Computed properties of TiVMo2N2 (Imm2)

The starting structure is that of Ti2N (I4_1/amd), with 1/2 of the Ti replaced by Mo and 1/4 of the Ti replaced by V in one ordered arrangement.

We optimised the atoms and lattice with plane-wave r2SCAN in our DFT code, keeping the symmetry. For comparison we relaxed it with the hybrid HSE06 (our DFT code).

Computing times, on virtual CPUs of a shared AMD EPYC server
Method | k-points | One run
r2SCAN (our DFT code) | 11×11×11 | 1.7 min on 1 CPU
r2SCAN+SOC (our DFT code) | 11×11×11 | 2.4 min on 2 CPUs
HSE06 (our DFT code) | 9×9×9 | 56 s on 6 CPUs
PBEsol+DMFT (w2dynamics) | 10×10×10 | not given
One run is the wall time to compute the 6-atom cell from scratch, at fixed geometry with those k-points, plus any analysis of its bands, orbitals and charges, which differs between methods. DMFT's k-points and times are for primitive cells, which can have fewer atoms, and one run covers its bands and all the iterations of its loop.

The plasma energy is the unscreened one, from the bands' slopes on the Fermi surface, which was sampled on a fine grid of its own, and not on the k-mesh. It is not the plasmon's energy, which is shifted by transitions between bands. Among metals that have been measured, Drude fits to optical data mostly come within 10% of such values for simple and noble metals. They are up to about 40% lower for transition metals and their compounds, and lower still for strongly correlated ones. The mean over directions is a root mean square. The resistivity is only the part that phonons cause in a perfect, ordered crystal, by the Boltzmann equation with harmonic phonons and no thermal expansion. In tests, half of 74 compounds measured 1.1 to 2 times r2SCAN's value, or 1.2 to 2.1 times PBEsol's, in part from their defects. A quarter measured more, carbides often several times as much, and a few about a third less than was computed. The mean over directions is the inverse of the mean conductivity, and is near a polycrystal's value. HSE06 tends to make a metal's bands too wide and its moments too large, so a GGA is often nearer to measurement.

data_TiVMo2N2
_symmetry_space_group_name_H-M 'Imm2'
_symmetry_Int_Tables_number 44
_cell_length_a 4.2
_cell_length_b 4.204
_cell_length_c 7.772
_cell_angle_alpha 90
_cell_angle_beta 90
_cell_angle_gamma 90
loop_
_atom_site_label
_atom_site_fract_x
_atom_site_fract_y
_atom_site_fract_z
N1 0 0.5 0.256
N2 0 0 0.9976
Ti1 0.5 0 0.4894
V1 0.5 0 0.0164
Mo1 0 0 0.2653
Mo2 0 0 0.7253

Method | Formation energy (eV/atom) | Volume per atom (Å³) | Resistivity from phonons at 300 K (mean over directions), in μΩ cm | Drude plasma energy (mean over directions), in eV
r2SCAN | −0.800 | 11.44 | 30.6 | 4.34
HSE06 | −0.755 | 11.21 | n/a | n/a

It has no band gap in r2SCAN, and the states at the Fermi level are mainly Mo d and V d. It has none in HSE06 either. LDA in the program VASP disagrees on the formation energy, giving −1.012 eV/atom. Dynamical mean-field theory (PBEsol+DMFT in w2dynamics; U = 3.7 eV and J = 0.53 eV on Mo d; U = 4.6 eV and J = 0.57 eV on Ti d; U = 5.8 eV and J = 0.64 eV on V d; a static U of 6 eV on N p) describes the paramagnet at 600 K. Such results depend on U and J, and some true Mott insulators stay metals. The paramagnet is a Fermi liquid. It has a mass enhancement of 1.2 and no large unscreened d moment.

At 0 K, r2SCAN finds no imaginary vibration in a supercell of 384 atoms.